Relaxed structures: Mg2HgZn2Se5

In Mg2HgZn2Se5, every Se atom was replaced by S or Te. Each began in the structure of Mg2HgZn2Se5, and the atoms and the lattice relaxed within its symmetry.

Mg2HgZn2Se5 (R3m), relaxed in LDA (VASP):
{"group": "R3m", "cell": {"a": 4.088, "c": 50.556}, "sites": [["Hg", "3a", 0, 0, 0.9961], ["Mg", "3a", 0, 0, 0.4013], ["Mg", "3a", 0, 0, 0.8027], ["Se", "3a", 0, 0, 0.1537], ["Se", "3a", 0, 0, 0.3511], ["Se", "3a", 0, 0, 0.5493], ["Se", "3a", 0, 0, 0.7525], ["Se", "3a", 0, 0, 0.9447], ["Zn", "3a", 0, 0, 0.2014], ["Zn", "3a", 0, 0, 0.5972]]}

Mg2HgZn2Se5 (R3m), relaxed in r2SCAN+D3(BJ)+SOC (our DFT code):
{"group": "R3m", "cell": {"a": 4.12, "c": 50.915}, "sites": [["Hg", "3a", 0, 0, 0.9964], ["Mg", "3a", 0, 0, 0.4015], ["Mg", "3a", 0, 0, 0.8026], ["Se", "3a", 0, 0, 0.1532], ["Se", "3a", 0, 0, 0.3513], ["Se", "3a", 0, 0, 0.5492], ["Se", "3a", 0, 0, 0.7524], ["Se", "3a", 0, 0, 0.945], ["Zn", "3a", 0, 0, 0.2012], ["Zn", "3a", 0, 0, 0.5973]]}

Mg2HgZn2Se5 (R3m), relaxed in AM05 (SIESTA):
{"group": "R3m", "cell": {"a": 4.15, "c": 50.978}, "sites": [["Hg", "3a", 0, 0, 0.9966], ["Mg", "3a", 0, 0, 0.4008], ["Mg", "3a", 0, 0, 0.8029], ["Se", "3a", 0, 0, 0.1539], ["Se", "3a", 0, 0, 0.3502], ["Se", "3a", 0, 0, 0.5494], ["Se", "3a", 0, 0, 0.7522], ["Se", "3a", 0, 0, 0.9449], ["Zn", "3a", 0, 0, 0.2018], ["Zn", "3a", 0, 0, 0.5973]]}

Mg2HgZn2S5 (R3m), relaxed in HSE06 (our DFT code):
{"group": "R3m", "cell": {"a": 3.965, "c": 48.899}, "sites": [["Hg", "3a", 0, 0, 0.0032], ["Mg", "3a", 0, 0, 0.1975], ["Mg", "3a", 0, 0, 0.5982], ["S", "3a", 0, 0, 0.0549], ["S", "3a", 0, 0, 0.2476], ["S", "3a", 0, 0, 0.451], ["S", "3a", 0, 0, 0.6482], ["S", "3a", 0, 0, 0.8472], ["Zn", "3a", 0, 0, 0.4029], ["Zn", "3a", 0, 0, 0.7992]]}

Mg2HgZn2S5 (R3m), relaxed in PBEsol (our DFT code):
{"group": "R3m", "cell": {"a": 3.93, "c": 48.644}, "sites": [["Hg", "3a", 0, 0, 0.004], ["Mg", "3a", 0, 0, 0.1972], ["Mg", "3a", 0, 0, 0.5985], ["S", "3a", 0, 0, 0.0555], ["S", "3a", 0, 0, 0.2473], ["S", "3a", 0, 0, 0.4508], ["S", "3a", 0, 0, 0.6486], ["S", "3a", 0, 0, 0.8464], ["Zn", "3a", 0, 0, 0.4031], ["Zn", "3a", 0, 0, 0.7987]]}

Mg2HgZn2S5 (R3m), relaxed in r2SCAN (our DFT code):
{"group": "R3m", "cell": {"a": 3.948, "c": 48.903}, "sites": [["Hg", "3a", 0, 0, 0.9961], ["Mg", "3a", 0, 0, 0.4019], ["Mg", "3a", 0, 0, 0.8027], ["S", "3a", 0, 0, 0.1533], ["S", "3a", 0, 0, 0.352], ["S", "3a", 0, 0, 0.549], ["S", "3a", 0, 0, 0.7528], ["S", "3a", 0, 0, 0.9445], ["Zn", "3a", 0, 0, 0.2009], ["Zn", "3a", 0, 0, 0.5967]]}

Mg2HgZn2S5 (R3m), relaxed in AM05 (SIESTA):
{"group": "R3m", "cell": {"a": 3.943, "c": 48.642}, "sites": [["Hg", "3a", 0, 0, 0.0039], ["Mg", "3a", 0, 0, 0.1969], ["Mg", "3a", 0, 0, 0.5991], ["S", "3a", 0, 0, 0.0555], ["S", "3a", 0, 0, 0.2475], ["S", "3a", 0, 0, 0.4506], ["S", "3a", 0, 0, 0.6495], ["S", "3a", 0, 0, 0.8459], ["Zn", "3a", 0, 0, 0.403], ["Zn", "3a", 0, 0, 0.7981]]}

Mg2HgZn2Te5 (R3m), relaxed in HSE06 (our DFT code):
{"group": "R3m", "cell": {"a": 4.487, "c": 55.265}, "sites": [["Hg", "3a", 0, 0, 0.997], ["Mg", "3a", 0, 0, 0.4004], ["Mg", "3a", 0, 0, 0.8022], ["Te", "3a", 0, 0, 0.1533], ["Te", "3a", 0, 0, 0.3499], ["Te", "3a", 0, 0, 0.5498], ["Te", "3a", 0, 0, 0.7517], ["Te", "3a", 0, 0, 0.9461], ["Zn", "3a", 0, 0, 0.2016], ["Zn", "3a", 0, 0, 0.5981]]}

Mg2HgZn2Te5 (R3m), relaxed in PBEsol (our DFT code):
{"group": "R3m", "cell": {"a": 4.445, "c": 54.917}, "sites": [["Hg", "3a", 0, 0, 0.9964], ["Mg", "3a", 0, 0, 0.4001], ["Mg", "3a", 0, 0, 0.8025], ["Te", "3a", 0, 0, 0.1541], ["Te", "3a", 0, 0, 0.3495], ["Te", "3a", 0, 0, 0.5499], ["Te", "3a", 0, 0, 0.7519], ["Te", "3a", 0, 0, 0.9456], ["Zn", "3a", 0, 0, 0.2021], ["Zn", "3a", 0, 0, 0.5979]]}

Mg2HgZn2Te5 (R3m), relaxed in r2SCAN (our DFT code):
{"group": "R3m", "cell": {"a": 4.477, "c": 55.24}, "sites": [["Hg", "3a", 0, 0, 0.0034], ["Mg", "3a", 0, 0, 0.1975], ["Mg", "3a", 0, 0, 0.5995], ["Te", "3a", 0, 0, 0.0544], ["Te", "3a", 0, 0, 0.2481], ["Te", "3a", 0, 0, 0.4502], ["Te", "3a", 0, 0, 0.6501], ["Te", "3a", 0, 0, 0.8463], ["Zn", "3a", 0, 0, 0.4022], ["Zn", "3a", 0, 0, 0.7983]]}

Mg2HgZn2Te5 (R3m), relaxed in LDA (VASP):
{"group": "R3m", "cell": {"a": 4.403, "c": 54.445}, "sites": [["Hg", "3a", 0, 0, 0.9963], ["Mg", "3a", 0, 0, 0.4001], ["Mg", "3a", 0, 0, 0.8026], ["Te", "3a", 0, 0, 0.1542], ["Te", "3a", 0, 0, 0.3495], ["Te", "3a", 0, 0, 0.5499], ["Te", "3a", 0, 0, 0.7519], ["Te", "3a", 0, 0, 0.9454], ["Zn", "3a", 0, 0, 0.2021], ["Zn", "3a", 0, 0, 0.5979]]}

Mg2HgZn2Te5 (R3m), relaxed in r2SCAN+D3(BJ)+SOC (our DFT code):
{"group": "R3m", "cell": {"a": 4.446, "c": 54.883}, "sites": [["Hg", "3a", 0, 0, 0.9965], ["Mg", "3a", 0, 0, 0.4003], ["Mg", "3a", 0, 0, 0.8024], ["Te", "3a", 0, 0, 0.1537], ["Te", "3a", 0, 0, 0.3498], ["Te", "3a", 0, 0, 0.5499], ["Te", "3a", 0, 0, 0.7518], ["Te", "3a", 0, 0, 0.9457], ["Zn", "3a", 0, 0, 0.2018], ["Zn", "3a", 0, 0, 0.598]]}

Mg2HgZn2Te5 (R3m), relaxed in AM05 (SIESTA):
{"group": "R3m", "cell": {"a": 4.45, "c": 54.986}, "sites": [["Hg", "3a", 0, 0, 0.0034], ["Mg", "3a", 0, 0, 0.1976], ["Mg", "3a", 0, 0, 0.6003], ["Te", "3a", 0, 0, 0.0542], ["Te", "3a", 0, 0, 0.2484], ["Te", "3a", 0, 0, 0.4498], ["Te", "3a", 0, 0, 0.6511], ["Te", "3a", 0, 0, 0.8456], ["Zn", "3a", 0, 0, 0.4019], ["Zn", "3a", 0, 0, 0.7978]]}

Mg2HgZn2S5 (R3m), held on the lattice of Mg2HgZn2Se5, relaxed in HSE06 (our DFT code):
{"group": "R3m", "cell": {"a": 4.163, "c": 51.274}, "sites": [["Hg", "3a", 0, 0, 0.0026], ["Mg", "3a", 0, 0, 0.1974], ["Mg", "3a", 0, 0, 0.5984], ["S", "3a", 0, 0, 0.0546], ["S", "3a", 0, 0, 0.2477], ["S", "3a", 0, 0, 0.4508], ["S", "3a", 0, 0, 0.6488], ["S", "3a", 0, 0, 0.8471], ["Zn", "3a", 0, 0, 0.4031], ["Zn", "3a", 0, 0, 0.7995]]}

Mg2HgZn2S5 (R3m), held on the lattice of Mg2HgZn2Se5, relaxed in PBEsol (our DFT code):
{"group": "R3m", "cell": {"a": 4.128, "c": 50.992}, "sites": [["Hg", "3a", 0, 0, 0.9967], ["Mg", "3a", 0, 0, 0.4013], ["Mg", "3a", 0, 0, 0.8031], ["S", "3a", 0, 0, 0.1537], ["S", "3a", 0, 0, 0.3506], ["S", "3a", 0, 0, 0.5494], ["S", "3a", 0, 0, 0.7525], ["S", "3a", 0, 0, 0.9449], ["Zn", "3a", 0, 0, 0.201], ["Zn", "3a", 0, 0, 0.5968]]}

Mg2HgZn2S5 (R3m), held on the lattice of Mg2HgZn2Se5, relaxed in r2SCAN (our DFT code):
{"group": "R3m", "cell": {"a": 4.146, "c": 51.229}, "sites": [["Hg", "3a", 0, 0, 0.9969], ["Mg", "3a", 0, 0, 0.4017], ["Mg", "3a", 0, 0, 0.8029], ["S", "3a", 0, 0, 0.1533], ["S", "3a", 0, 0, 0.3514], ["S", "3a", 0, 0, 0.5491], ["S", "3a", 0, 0, 0.7526], ["S", "3a", 0, 0, 0.9448], ["Zn", "3a", 0, 0, 0.2007], ["Zn", "3a", 0, 0, 0.5966]]}

Mg2HgZn2S5 (R3m), held on the lattice of Mg2HgZn2Se5, relaxed in AM05 (SIESTA):
{"group": "R3m", "cell": {"a": 4.15, "c": 50.979}, "sites": [["Hg", "3a", 0, 0, 0.0032], ["Mg", "3a", 0, 0, 0.1966], ["Mg", "3a", 0, 0, 0.5994], ["S", "3a", 0, 0, 0.0549], ["S", "3a", 0, 0, 0.2479], ["S", "3a", 0, 0, 0.4503], ["S", "3a", 0, 0, 0.6506], ["S", "3a", 0, 0, 0.8457], ["Zn", "3a", 0, 0, 0.4031], ["Zn", "3a", 0, 0, 0.7983]]}
